Magnetic moments of Sr2HfMnO6 (Fm-3m)

The starting structure is that of Sr2ZrMnO6 (Fm-3m), with Zr replaced by Hf.

Method
VASP relaxed the atoms and the lattice in PBE+U, with PBE PAW potentials (O, Mn_pv, Sr_sv, Hf_pv), a 520 eV cutoff, Gaussian smearing of 0.05 eV, U = 3.9 eV on Mn d and 5×5×5 k-points along the computed cell's own vectors. r2SCAN was run once at that geometry, with no U, from the same starting spins. The spins are collinear and spin–orbit coupling is left out, so no moment has an orbital part. An atom's moment is the part within a sphere round it, so the atoms' moments needn't add up to the cell's. In a test, such moments on V to Ni lay typically 0.2 to 0.4 μB from measured ordered moments. In a test, a search of spin orders like the one below ended with antiparallel spins for three in four known antiferromagnets, and with parallel ones for seven in eight ferromagnets.

Computing times, on virtual CPUs of a shared server
Method | k-points | Work | Runs | Total CPU time
PBE+U (VASP) | 5×5×5 | 1 cell of 20 atoms, relaxed | 7 | 96 min
r2SCAN (VASP) | 5×5×5 | 1 cell of 20 atoms, fixed geometry | 1 | 36 min
A total includes any relaxation, mostly from another method's geometry, and further runs for band edges, spin states, other properties or references, whose cells and meshes can differ.

The PBE+U formation energy is against the pure elements, each relaxed by the same method but with no U on Mn. It includes the fitted corrections of Wang et al. (2021) that the Materials Project uses: −0.687 eV for each O and −1.668 eV for each Mn. In a test on known compounds, such values lay typically 0.05 eV per atom from measured enthalpies, and over 0.18 in one case of ten. It doesn't show whether the crystal is stable against other compounds.

Structure
The crystal is cubic (Fm-3m). Its 20-atom cell in extended XYZ format, in Å:
20
Lattice="-3.9824 0 -3.9824 3.9824 -3.9824 0 -3.9824 -7.9649 3.9824" pbc="T T T"
O -3.982 -5.906 0
O -3.982 -7.965 2.059
O -1.923 -7.965 0
O -3.982 -10.024 0
O 0 -7.965 1.923
O -6.042 -7.965 0
O 0 -1.923 0
O -3.982 -3.982 -1.923
O 2.059 -3.982 0
O 0 -6.042 0
O 0 -3.982 -2.059
O -2.059 -3.982 0
Mn 0 0 0
Mn -3.982 -3.982 0
Sr -1.991 -5.974 1.991
Sr -1.991 -9.956 1.991
Sr -1.991 -1.991 -1.991
Sr -1.991 -5.974 -1.991
Hf -3.982 -7.965 0
Hf 0 -3.982 0

Spin moments in μB, in the same order of atoms:
PBE+U: 0.01 −0.01 0.01 −0.01 0.01 −0.01 −0.01 0.01 −0.01 0.01 −0.01 0.01 3.01 −3.01 0.00 0.00 0.00 0.00 0.00 0.00
r2SCAN: −0.01 0.01 −0.01 0.01 −0.01 0.01 0.01 −0.01 0.01 −0.01 0.01 −0.01 2.80 −2.80 0.00 0.00 0.00 0.00 0.00 0.00

Results
Net spin moment of the 20-atom cell: PBE+U gives 0.00 μB, r2SCAN gives 0.00 μB
Formation energy: PBE+U gives −3.159 eV/atom
Volume: PBE+U gives 12.63 Å³ per atom

In PBE+U the state given has antiparallel spins that cancel, and a gap at the computed k-points. Its spins started with sizes of 5 μB on Mn. The cell was doubled to hold this order. The crystal was first relaxed from a start with parallel spins, and two other patterns of signs were then tried at that geometry. The lower lay 15 meV per atom of Mn below the first state, so it was relaxed in its turn and is the one given. The first had parallel spins, with a net moment of 6.00 μB for this cell. An order that wasn't tried may lie lower. The relaxation kept the symmetry of the atoms and their starting spins. Any distortions of under 0.02 Å were then averaged out.